Relaxed structures: Eu2SiN2O2

Hydrostatic pressure was applied to Eu2SiN2O2. The atoms and the lattice relaxed at each pressure.

Eu2SiN2O2 (P-3m1), spin-polarized, relaxed in r2SCAN (VASP):
{"group": "P-3m1", "cell": {"a": 3.807, "c": 8.951}, "sites": [["Eu", "2d", "1/3", "2/3", 0.3331], ["N", "2c", 0, 0, 0.178], ["O", "2d", "1/3", "2/3", 0.5949], ["Si", "1a", 0, 0, 0]]}

Eu2SiN2O2 (P-3m1), at 2 GPa, spin-polarized, relaxed in PBEsol (VASP):
{"group": "P-3m1", "cell": {"a": 3.734, "c": 8.892}, "sites": [["Eu", "2d", "1/3", "2/3", 0.3318], ["N", "2c", 0, 0, 0.1806], ["O", "2d", "1/3", "2/3", 0.5938], ["Si", "1a", 0, 0, 0]]}

Eu2SiN2O2 (P-3m1), at 2 GPa, spin-polarized, relaxed in r2SCAN (VASP):
{"group": "P-3m1", "cell": {"a": 3.78, "c": 8.915}, "sites": [["Eu", "2d", "1/3", "2/3", 0.3326], ["N", "2c", 0, 0, 0.1784], ["O", "2d", "1/3", "2/3", 0.5949], ["Si", "1a", 0, 0, 0]]}
